Relaxed structures: WS2

In a sheet of WS2, every W atom was replaced by Nb, Mo or Ta. Each began in the structure of WS2, and the atoms and the in-plane lattice relaxed within its symmetry.

A sheet of TaS2, relaxed in LDA (Quantum ESPRESSO):
3
Lattice="-3.2745 0 0 1.6372 -2.8358 0 0 0 16.1637" pbc="T T F"
S -1.637 -0.945 6.532
Ta 0 -1.891 8.082
S -1.637 -0.945 9.632

A sheet of TaS2, relaxed in PBE (CP2K):
3
Lattice="-3.3297 0 0 1.6649 -2.8836 0 0 0 16.1637" pbc="T T F"
S -1.665 -0.961 6.522
Ta 0 -1.922 8.082
S -1.665 -0.961 9.642
